Relaxed structures from a DFT study of interstitial Mg in GeO2 (P42/mnm)

They can include metastable forms and reference structures, such as a clean host or a free molecule. Learned potentials proposed many of the starting structures, and made any amorphous part.

A periodic cell (Ge32MgO64, charge +2), relaxed in r2SCAN:
97
Lattice="0 8.8233 -5.7402 8.8233 0 -5.7402 -8.8233 0 -5.7402" pbc="T T T"
O 0.918 8.045 -15.877
O -1.293 7.451 -14.373
O 1.314 5.787 -14.346
O -3.48 7.981 -12.954
O 0.868 3.628 -12.931
O -0.869 5.266 -12.914
Ge -2.163 6.606 -12.921
Ge 2.213 6.626 -12.911
O 0.887 7.988 -12.921
O 5.276 7.974 -12.928
O 1.203 1.539 -11.48
O -1.328 3.045 -11.481
Ge -4.389 4.402 -11.481
Ge -0.012 4.431 -11.481
Ge 4.424 4.434 -11.481
O -3.071 5.788 -11.481
O 1.338 5.782 -11.481
O 5.737 5.774 -11.481
O -5.604 7.293 -11.481
O 7.433 7.439 -11.481
O -1.334 7.49 -11.481
O 3.085 7.465 -11.481
Ge -4.126 8.816 -11.481
Ge 4.412 8.816 -11.48
O 5.296 3.567 -10.058
Ge 2.213 6.626 -10.051
O -0.92 0.852 -10.007
Ge -2.237 2.226 -10.041
Ge 2.184 2.34 -10.019
O -3.53 3.567 -10.048
O 0.869 3.628 -10.03
O -5.269 5.204 -10.03
O -0.869 5.266 -10.047
O 3.544 5.26 -10.036
Ge -6.585 6.493 -10.021
Ge -2.163 6.606 -10.041
Ge 6.591 6.601 -10.03
O -3.48 7.981 -10.008
O 0.886 7.988 -10.04
O 5.276 7.973 -10.033
Ge 0.028 0.002 -8.61
Ge 4.398 0.005 -8.609
O -3.106 1.382 -8.588
O 1.355 1.373 -8.636
O 5.717 1.382 -8.633
O -5.713 3.044 -8.614
O 3.111 3.044 -8.606
O -1.334 3.068 -8.624
O 7.488 3.068 -8.598
Ge -4.38 4.401 -8.597
Ge -0.018 4.43 -8.597
Ge 4.443 4.401 -8.624
Ge 8.805 4.43 -8.624
O -3.066 5.764 -8.623
O 1.314 5.788 -8.615
O 5.758 5.764 -8.598
O -5.754 7.459 -8.637
O -1.293 7.451 -8.589
O 3.07 7.459 -8.584
O 3.538 0.843 -7.181
O -0.851 0.859 -7.188
Ge -2.166 2.232 -7.191
Ge 2.212 2.206 -7.17
Ge 6.586 2.226 -7.18
Ge -6.64 2.34 -7.202
O -3.527 3.567 -7.163
O 0.88 3.571 -7.185
O 5.293 3.567 -7.174
O 3.554 5.204 -7.191
O -5.279 5.26 -7.185
O -0.872 5.264 -7.164
Ge 2.239 6.493 -7.2
Ge -2.232 6.601 -7.191
O -5.317 0.786 -7.084
O 0.918 8.046 -7.084
Mg -6.612 0.005 -5.739
Ge 0.012 0.016 -5.741
Ge 8.549 0.021 -5.741
O 5.758 1.342 -5.74
O -3.008 1.393 -5.741
O 1.34 1.366 -5.74
O 3.086 3.05 -5.741
O -5.745 3.079 -5.741
O -1.313 3.058 -5.741
Ge 0 4.398 -5.741
O 1.344 5.751 -5.74
O -5.317 0.786 -4.397
O 3.538 0.843 -4.3
O -0.851 0.858 -4.293
Ge -2.166 2.232 -4.29
Ge 2.212 2.206 -4.311
O 0.88 3.571 -4.296
O -0.872 5.264 -4.317
Ge 0.028 0.002 -2.871
Ge 4.397 0.006 -2.872
O 1.355 1.373 -2.845
O -0.92 0.852 -1.475

A periodic cell (Ge78MgO156, charge +2), relaxed in r2SCAN:
235
Lattice="0 13.235 2.8701 -13.235 0 2.8701 8.8233 4.4117 11.4803" pbc="T T T"
O -5.272 0.861 1.433
Ge -2.246 2.252 1.443
O -0.887 5.292 1.442
O -0.917 0.865 1.465
O 1.351 1.376 2.836
O -7.419 1.404 2.87
O -3.081 1.367 2.873
O -5.741 3.085 2.87
O -1.353 3.079 2.869
Ge -4.407 4.429 2.877
Ge -0.024 4.446 2.887
O -7.462 5.768 2.868
O -3.073 5.765 2.872
O 1.34 5.771 2.875
O -5.751 7.471 2.868
O -1.362 7.467 2.872
Ge -0.028 8.791 2.871
O -3.083 10.151 2.87
O -1.405 11.832 2.871
O -9.727 0.787 4.211
O 0.901 12.45 4.212
Ge -6.579 2.246 4.325
Ge -2.206 2.211 4.307
Ge 2.198 2.213 4.311
Ge -11.064 2.358 4.326
O -12.396 3.631 4.314
O -7.954 3.563 4.304
O -3.55 3.559 4.31
O 0.855 3.56 4.299
O -9.68 5.268 4.308
O -5.264 5.268 4.316
O -0.867 5.277 4.322
Ge -11.03 6.617 4.305
Ge -6.594 6.609 4.311
Ge -2.214 6.612 4.313
Ge 2.209 6.611 4.311
O -7.938 7.943 4.298
O -3.548 7.956 4.305
O 0.859 7.965 4.309
O -9.664 9.604 4.296
O -5.256 9.659 4.315
O -0.869 9.67 4.305
Ge -6.579 10.984 4.298
Ge -2.243 10.988 4.325
O -3.553 12.374 4.308
O -7.501 1.363 5.717
O -10.149 3.07 5.747
O -1.344 3.063 5.741
O 3.067 3.062 5.738
Ge -8.799 4.431 5.746
Ge 0.003 4.407 5.75
O -7.459 5.757 5.745
O 1.345 5.755 5.743
O -10.16 7.461 5.742
O -5.744 7.464 5.749
O -1.354 7.468 5.746
O 3.069 7.462 5.747
Ge -8.782 8.77 5.741
Ge -4.397 8.791 5.748
Ge -0.02 8.801 5.745
O -11.9 10.141 5.74
O -7.472 10.162 5.741
O 1.322 10.169 5.745
O -10.035 11.692 5.74
O -5.763 11.883 5.739
O -1.323 11.874 5.718
Mg -11.03 13.235 5.741
Ge -8.534 13.235 5.739
Ge -4.407 13.241 5.742
Ge 0.013 13.241 5.735
O -5.749 3.07 5.76
Ge -4.395 4.412 5.752
O -3.063 5.756 5.751
O -3.07 10.16 5.759
Ge -6.625 2.2 7.179
O 0.859 3.549 7.181
O -7.96 3.553 7.178
O -3.544 3.551 7.186
O 5.278 3.554 7.183
O -9.676 5.269 7.178
O -5.258 5.263 7.187
O -0.859 5.263 7.185
O 3.549 5.263 7.177
Ge -6.595 6.601 7.189
Ge -2.199 6.606 7.187
Ge 2.202 6.61 7.179
O -7.937 7.941 7.185
O -3.541 7.952 7.186
O 0.855 7.96 7.177
O -9.665 9.603 7.183
O -5.255 9.658 7.175
O -0.861 9.678 7.175
O 3.547 9.677 7.159
Ge -10.996 10.878 7.194
Ge -6.576 10.987 7.183
Ge -2.195 11.034 7.178
Ge 2.208 11.03 7.176
O -7.909 12.372 7.203
O -3.545 12.381 7.169
O 0.873 12.389 7.154
O -5.274 14.095 7.178
O -0.853 14.097 7.16
O -5.752 3.061 8.615
O -1.343 3.061 8.616
O 3.061 3.063 8.612
Ge -8.819 4.41 8.615
Ge -4.405 4.403 8.621
Ge 0 4.404 8.617
Ge 4.405 4.412 8.611
O -7.464 5.75 8.62
O -3.063 5.751 8.623
O 1.338 5.753 8.617
O 5.744 5.771 8.613
O -5.745 7.467 8.623
O -1.343 7.469 8.619
O 3.058 7.473 8.611
Ge -8.8 8.787 8.623
Ge -4.395 8.814 8.617
Ge -0.001 8.823 8.611
Ge 4.393 8.833 8.603
O -7.477 10.163 8.605
O -3.06 10.174 8.61
O 1.341 10.177 8.601
O -10.179 11.864 8.573
O -5.745 11.876 8.608
O -1.34 11.893 8.604
O 3.062 11.895 8.597
Ge -8.838 13.234 8.603
Ge -4.407 13.234 8.61
Ge -0.002 13.242 8.602
Ge 4.405 13.243 8.6
O -3.063 14.584 8.608
O 1.342 14.585 8.604
Ge -2.209 6.616 10.044
Ge 2.193 6.613 10.042
Ge 6.575 6.66 10.038
O 0.86 7.968 10.046
O 5.253 7.989 10.045
O -5.276 9.687 10.031
O -0.857 9.686 10.044
O 3.54 9.695 10.034
Ge -6.625 11.036 10.038
Ge -2.204 11.036 10.042
Ge 2.198 11.041 10.033
O -7.977 12.383 10.029
O -3.55 12.384 10.044
O 0.857 12.383 10.035
O 5.257 12.383 10.034
O -9.701 14.09 10.022
O -5.279 14.093 10.038
O -0.861 14.097 10.039
O 3.543 14.095 10.034
Ge -2.205 15.438 10.046
Ge 2.203 15.442 10.045
O 0.852 3.549 10.06
O -3.534 3.557 10.069
O -5.258 5.264 10.062
O -0.875 5.257 10.066
O 3.543 5.266 10.052
Ge -6.61 6.611 10.053
O -7.96 7.96 10.059
O -3.548 7.969 10.061
Ge -4.397 4.412 11.488
Ge -0.014 4.404 11.485
Ge 4.406 4.407 11.479
Ge 8.532 4.413 11.482
O -3.057 5.782 11.518
O 1.322 5.772 11.503
O 5.761 5.765 11.481
O -5.759 7.484 11.485
O -1.324 7.477 11.476
O 3.068 7.487 11.462
O 7.47 7.484 11.48
Ge 0.018 8.846 11.475
Ge -4.436 8.86 11.467
Ge 4.396 8.856 11.472
O -7.491 10.18 11.468
O -3.07 10.184 11.473
O 1.352 10.179 11.474
O 5.744 10.183 11.472
O -5.772 11.896 11.471
O -1.346 11.891 11.478
O 3.062 11.89 11.469
O 7.458 11.89 11.475
Ge -4.417 13.236 11.476
Ge -0.004 13.239 11.471
Ge 4.394 13.235 11.469
O -7.484 14.586 11.477
O -3.068 14.584 11.482
O 1.342 14.583 11.479
O 5.748 14.577 11.461
O -5.327 5.275 12.888
Ge 2.241 6.66 12.896
Ge -2.24 6.768 12.897
O -3.571 8.043 12.907
O 0.867 7.976 12.915
O 5.255 7.988 12.906
O -5.299 9.705 12.906
O -0.86 9.681 12.912
O 3.548 9.691 12.916
Ge -6.642 11.046 12.902
Ge -2.211 11.035 12.91
Ge 2.214 11.035 12.907
Ge 6.594 11.038 12.91
O -3.56 12.378 12.913
O 0.866 12.37 12.898
O 5.263 12.379 12.904
O -5.277 14.094 12.913
O -0.856 14.087 12.921
O 3.549 14.088 12.911
O 7.953 14.084 12.917
Ge -6.611 15.447 12.913
Ge -2.199 15.433 12.909
Ge 2.204 15.435 12.914
Ge 6.578 15.401 12.896
O 5.273 16.788 12.913
O -0.903 5.195 13.008
Ge -4.455 8.876 14.349
Ge 0.028 8.855 14.35
O -3.076 10.185 14.349
O -1.341 11.875 14.345
Ge -4.436 13.217 14.344
Ge 0.023 13.201 14.333
Ge 4.406 13.219 14.344
O -3.087 14.577 14.343
O 3.079 16.28 14.348
O -3.203 5.955 14.351
O -1.336 7.505 14.351
O 1.351 14.568 14.352
O -5.734 16.284 14.374
O -1.353 16.271 14.384
O -3.556 12.379 15.782
Ge -2.173 15.289 15.766
O 0.915 16.781 15.757
O -3.509 16.859 15.88

A periodic cell (Ge32MgO64, charge +2), relaxed in HSE06:
97
Lattice="0 8.8233 -5.7402 8.8233 0 -5.7402 -8.8233 0 -5.7402" pbc="T T T"
O 0.897 8.045 -15.878
O 1.33 5.781 -14.354
O -1.308 7.455 -14.373
O 0.857 3.634 -12.929
O -0.862 5.27 -12.919
Ge -2.16 6.605 -12.919
Ge 2.213 6.629 -12.913
O -3.482 7.983 -12.938
O 0.881 7.992 -12.929
O 5.265 7.974 -12.928
O 1.228 1.549 -11.48
O -1.343 3.055 -11.481
O 3.073 3.092 -11.481
Ge -4.381 4.392 -11.48
Ge -0.019 4.441 -11.481
Ge 4.429 4.438 -11.481
O -3.055 5.777 -11.481
O 1.342 5.79 -11.481
O 5.746 5.773 -11.481
O -5.625 7.282 -11.481
O 7.415 7.437 -11.481
O -1.33 7.48 -11.481
O 3.073 7.47 -11.481
Ge 4.407 8.818 -11.481
Ge 8.531 8.818 -11.481
O 5.292 3.57 -10.056
O -0.917 0.849 -10.024
Ge -2.24 2.227 -10.044
Ge 2.174 2.357 -10.024
O -3.538 3.562 -10.042
O 0.857 3.634 -10.032
O -5.256 5.199 -10.032
O -0.862 5.271 -10.042
O 3.555 5.264 -10.038
Ge -6.574 6.475 -10.026
Ge -2.16 6.605 -10.043
Ge 2.213 6.629 -10.049
Ge 6.585 6.598 -10.025
O -3.482 7.983 -10.023
O 0.88 7.992 -10.033
O 5.265 7.974 -10.033
Ge 0.024 0.007 -8.615
Ge 4.399 0.002 -8.615
O -3.091 1.377 -8.589
O 1.355 1.384 -8.642
O 5.733 1.377 -8.632
O -5.729 3.052 -8.608
O -1.339 3.065 -8.626
O 3.095 3.052 -8.613
O 7.484 3.065 -8.595
Ge -4.38 4.402 -8.593
Ge -0.019 4.43 -8.592
Ge 4.443 4.402 -8.629
Ge 8.804 4.43 -8.629
O -3.061 5.767 -8.625
O 1.33 5.781 -8.608
O 5.762 5.767 -8.596
O -5.755 7.448 -8.642
O 3.068 7.448 -8.579
O -1.308 7.455 -8.589
O 3.543 0.841 -7.189
O -0.842 0.858 -7.189
Ge -2.161 2.234 -7.196
Ge 2.21 2.204 -7.173
Ge 6.583 2.227 -7.177
Ge -6.649 2.357 -7.197
O -3.531 3.57 -7.165
O 0.869 3.569 -7.183
O 5.286 3.562 -7.179
O 3.567 5.199 -7.189
O -5.268 5.263 -7.183
O -0.868 5.263 -7.165
Ge 2.25 6.475 -7.195
Ge -2.238 6.598 -7.197
O -5.296 0.787 -7.082
O 0.897 8.046 -7.082
Mg -6.61 0.003 -5.74
Ge -4.107 0.015 -5.741
Ge 0.016 0.014 -5.741
O -2.991 1.395 -5.74
O 1.351 1.363 -5.74
O 5.753 1.351 -5.74
O 3.081 3.042 -5.74
O -1.322 3.06 -5.741
Ge -0.005 4.394 -5.741
O 1.35 5.739 -5.74
O -5.296 0.786 -4.399
O 3.543 0.841 -4.293
O -0.841 0.858 -4.293
Ge -2.161 2.234 -4.285
Ge 2.21 2.204 -4.307
O 0.869 3.569 -4.298
O -0.868 5.263 -4.316
Ge 0.025 0.007 -2.866
Ge 4.399 0.001 -2.866
O 1.356 1.383 -2.839
O -0.917 0.85 -1.458

A periodic cell (Ge32MgO64, charge +1, net moment 1 μB), relaxed in HSE06:
97
Lattice="0 8.8233 -5.7402 8.8233 0 -5.7402 -8.8233 0 -5.7402" pbc="T T T"
O 0.908 8.04 -15.871
O -1.301 7.452 -14.372
O 1.327 5.778 -14.348
O 0.86 3.629 -12.931
O -0.865 5.267 -12.917
Ge -2.159 6.604 -12.919
Ge 2.214 6.628 -12.91
O -3.475 7.981 -12.946
O 0.883 7.989 -12.924
O 5.272 7.975 -12.926
O 1.216 1.54 -11.48
O -1.337 3.053 -11.481
O 3.075 3.095 -11.48
Ge -4.385 4.397 -11.481
Ge -0.015 4.435 -11.481
Ge 4.427 4.438 -11.481
O -3.062 5.78 -11.481
O 1.342 5.785 -11.481
O 5.745 5.774 -11.481
O -5.616 7.291 -11.481
O 7.423 7.44 -11.481
O -1.328 7.481 -11.481
O 3.079 7.468 -11.48
Ge -4.112 8.82 -11.481
Ge 4.41 8.818 -11.481
O 5.294 3.569 -10.057
Ge 2.214 6.628 -10.052
O -0.924 0.851 -10.015
Ge -2.24 2.228 -10.043
Ge 2.181 2.349 -10.022
O -3.535 3.565 -10.044
O 0.86 3.629 -10.03
O -5.26 5.203 -10.03
O -0.864 5.267 -10.044
O 3.552 5.264 -10.038
Ge -6.581 6.484 -10.023
Ge -2.159 6.604 -10.042
Ge 6.589 6.6 -10.026
O -3.475 7.981 -10.015
O 0.883 7.989 -10.038
O 5.272 7.975 -10.035
Ge 0.027 0.006 -8.611
Ge 4.397 0.003 -8.612
O -3.098 1.38 -8.589
O 1.351 1.383 -8.634
O 5.725 1.38 -8.632
O -5.726 3.054 -8.613
O -1.338 3.067 -8.624
O 3.098 3.054 -8.608
O 7.485 3.067 -8.597
Ge -4.38 4.403 -8.592
Ge -0.019 4.429 -8.592
Ge 4.443 4.403 -8.629
Ge 8.804 4.429 -8.629
O -3.062 5.765 -8.624
O 1.327 5.778 -8.613
O 5.762 5.765 -8.597
O -5.751 7.449 -8.634
O 3.073 7.449 -8.587
O -1.301 7.452 -8.589
O 3.541 0.843 -7.184
O -0.848 0.857 -7.186
Ge -2.165 2.232 -7.195
Ge 2.21 2.204 -7.17
Ge 6.583 2.228 -7.178
Ge -6.642 2.349 -7.199
O -3.529 3.568 -7.164
O 0.872 3.568 -7.183
O 5.288 3.565 -7.177
O 3.564 5.204 -7.191
O -5.272 5.264 -7.183
O -0.87 5.264 -7.164
Ge 2.243 6.484 -7.198
Ge -2.235 6.6 -7.196
O -5.308 0.792 -7.09
O 0.909 8.04 -7.09
Mg -6.611 0.004 -5.74
Ge 0.014 0.014 -5.74
Ge 8.536 0.012 -5.74
O -3 1.392 -5.74
O 1.345 1.364 -5.741
O 5.752 1.351 -5.74
O 3.082 3.047 -5.741
O -1.321 3.059 -5.74
Ge -0.003 4.395 -5.741
O 1.348 5.737 -5.741
O -5.308 0.792 -4.391
O 3.542 0.843 -4.297
O -0.848 0.857 -4.295
Ge -2.165 2.232 -4.286
Ge 2.21 2.204 -4.311
O 0.872 3.568 -4.298
O -0.87 5.264 -4.317
Ge 0.027 0.006 -2.87
Ge 4.397 0.003 -2.87
O 1.351 1.383 -2.847
O -0.924 0.851 -1.466

A periodic cell (Ge32MgO64, charge +2), relaxed in DD-RSH-CAM:
97
Lattice="0 8.8233 -5.7402 8.8233 0 -5.7402 -8.8233 0 -5.7402" pbc="T T T"
O 0.878 8.058 -15.883
O 1.342 5.773 -14.356
O -1.324 7.46 -14.375
O 0.843 3.637 -12.925
O -0.854 5.28 -12.923
Ge -2.16 6.607 -12.915
Ge 2.215 6.631 -12.915
O -3.49 7.976 -12.929
O 0.875 7.99 -12.934
O 5.254 7.971 -12.928
O 1.271 1.565 -11.481
O -1.359 3.067 -11.481
O 3.073 3.109 -11.481
Ge -4.372 4.38 -11.481
Ge 4.43 4.441 -11.481
Ge -0.028 4.452 -11.481
O -3.041 5.765 -11.48
O 1.349 5.792 -11.481
O 5.752 5.765 -11.48
O -5.672 7.267 -11.481
O 7.394 7.432 -11.481
O -1.329 7.478 -11.481
O 3.063 7.477 -11.481
Ge 4.404 8.821 -11.481
Ge 8.522 8.792 -11.481
O 5.287 3.568 -10.054
O -0.909 0.856 -10.032
Ge -2.239 2.224 -10.045
Ge 2.164 2.375 -10.032
O -3.546 3.552 -10.038
O 0.843 3.637 -10.036
O -5.242 5.194 -10.036
O -0.854 5.28 -10.038
O 3.568 5.269 -10.037
Ge -6.564 6.457 -10.03
Ge -2.16 6.608 -10.046
Ge 2.215 6.631 -10.046
Ge 6.579 6.594 -10.022
O -3.49 7.976 -10.032
O 0.876 7.99 -10.027
O 5.254 7.971 -10.033
Ge 0.023 0.013 -8.619
O -3.075 1.372 -8.586
O 1.362 1.389 -8.646
O -5.742 3.059 -8.605
O -1.343 3.067 -8.627
O 3.081 3.059 -8.616
O 7.481 3.067 -8.594
Ge -4.381 4.401 -8.591
Ge -0.019 4.431 -8.591
Ge 4.443 4.401 -8.63
Ge 8.804 4.431 -8.63
O -3.056 5.765 -8.628
O 1.342 5.772 -8.605
O 5.767 5.765 -8.594
O -5.761 7.444 -8.646
O 3.062 7.444 -8.575
O -1.324 7.46 -8.586
Ge -4.422 8.819 -8.619
Ge 4.401 8.82 -8.602
O 3.549 0.842 -7.195
O -0.83 0.862 -7.188
Ge -2.154 2.238 -7.199
Ge 2.209 2.201 -7.175
Ge 6.584 2.224 -7.177
Ge -6.659 2.374 -7.19
O -3.536 3.568 -7.167
O 0.856 3.564 -7.184
O 5.278 3.552 -7.183
O 3.581 5.195 -7.185
O -5.256 5.269 -7.184
O -0.863 5.264 -7.167
Ge 2.259 6.457 -7.191
Ge -2.245 6.594 -7.199
O -5.277 0.774 -7.078
O 0.878 8.058 -7.078
Mg -6.612 0.005 -5.74
Ge -4.097 0.04 -5.74
Ge 0.021 0.012 -5.74
O -2.97 1.4 -5.74
O 1.361 1.356 -5.741
O 5.753 1.355 -5.741
O 3.075 3.041 -5.741
O -1.328 3.067 -5.74
Ge -0.006 4.392 -5.74
O 1.351 5.723 -5.741
O -5.278 0.774 -4.403
O 3.549 0.842 -4.287
O -0.831 0.862 -4.293
Ge -2.155 2.238 -4.282
Ge 2.209 2.201 -4.306
O 0.856 3.563 -4.297
O -0.863 5.264 -4.314
Ge 0.023 0.013 -2.862
O -3.076 1.372 -2.895
O 1.362 1.389 -2.835
O -0.909 0.856 -1.449

A periodic cell (Ge32MgO64, charge +1, net moment 1 μB), relaxed in DD-RSH-CAM:
97
Lattice="0 8.8233 -5.7402 8.8233 0 -5.7402 -8.8233 0 -5.7402" pbc="T T T"
O 0.892 8.049 -15.877
O 1.338 5.771 -14.351
O -1.316 7.458 -14.374
O 0.848 3.629 -12.926
O -0.856 5.275 -12.921
Ge -2.159 6.605 -12.918
Ge 2.217 6.629 -12.913
O -3.484 7.976 -12.938
O 0.878 7.987 -12.928
O 5.261 7.973 -12.927
O 1.25 1.552 -11.48
O -1.353 3.063 -11.481
O 3.073 3.105 -11.48
Ge -4.378 4.389 -11.481
Ge -0.022 4.444 -11.481
Ge 4.429 4.438 -11.481
O -3.046 5.769 -11.481
O 1.348 5.787 -11.481
O 5.752 5.767 -11.481
O -5.65 7.28 -11.481
O 7.407 7.437 -11.481
O -1.328 7.476 -11.481
O 3.068 7.475 -11.48
Ge 4.407 8.821 -11.481
Ge 8.528 8.815 -11.481
O 5.288 3.567 -10.054
O -0.915 0.856 -10.023
Ge -2.24 2.227 -10.044
Ge 2.174 2.361 -10.026
O -3.544 3.557 -10.041
O 0.848 3.629 -10.035
O -5.248 5.203 -10.035
O -0.856 5.275 -10.04
O 3.565 5.268 -10.039
Ge -6.574 6.471 -10.026
Ge -2.159 6.606 -10.044
Ge 2.217 6.629 -10.048
Ge 6.583 6.597 -10.024
O -3.485 7.976 -10.023
O 0.878 7.987 -10.033
O 5.261 7.973 -10.034
Ge 0.026 0.009 -8.615
Ge 4.398 0 -8.615
O -3.083 1.375 -8.587
O 1.356 1.386 -8.637
O 5.741 1.374 -8.634
O -5.737 3.061 -8.61
O -1.342 3.068 -8.625
O 3.086 3.062 -8.611
O 7.481 3.068 -8.596
Ge -4.382 4.404 -8.592
Ge -0.017 4.428 -8.592
Ge 4.441 4.404 -8.629
Ge 8.806 4.428 -8.629
O -3.057 5.764 -8.625
O 1.338 5.771 -8.611
O 5.766 5.764 -8.596
O -5.755 7.446 -8.638
O 3.068 7.446 -8.584
O -1.316 7.458 -8.587
O 3.546 0.845 -7.188
O -0.838 0.859 -7.187
Ge -2.159 2.235 -7.197
Ge 2.207 2.203 -7.173
Ge 6.583 2.227 -7.177
Ge -6.649 2.361 -7.195
O -3.535 3.567 -7.167
O 0.859 3.564 -7.183
O 5.28 3.557 -7.181
O 3.576 5.203 -7.186
O -5.259 5.268 -7.182
O -0.864 5.266 -7.167
Ge 2.249 6.471 -7.195
Ge -2.24 6.597 -7.197
O -5.292 0.783 -7.084
O 0.893 8.049 -7.084
Mg -6.611 0.005 -5.74
Ge -4.104 0.017 -5.741
Ge 0.017 0.011 -5.74
O -2.983 1.395 -5.741
O 1.356 1.357 -5.741
O 5.752 1.356 -5.74
O 3.076 3.045 -5.741
O -1.328 3.066 -5.74
Ge -0.004 4.394 -5.74
O 1.351 5.727 -5.741
O -5.292 0.783 -4.397
O 3.546 0.845 -4.293
O -0.837 0.859 -4.294
Ge -2.159 2.235 -4.284
Ge 2.207 2.203 -4.308
O 0.859 3.564 -4.299
O -0.864 5.266 -4.314
Ge 0.026 0.009 -2.866
Ge 4.398 0 -2.866
O 1.356 1.386 -2.844
O -0.915 0.856 -1.458
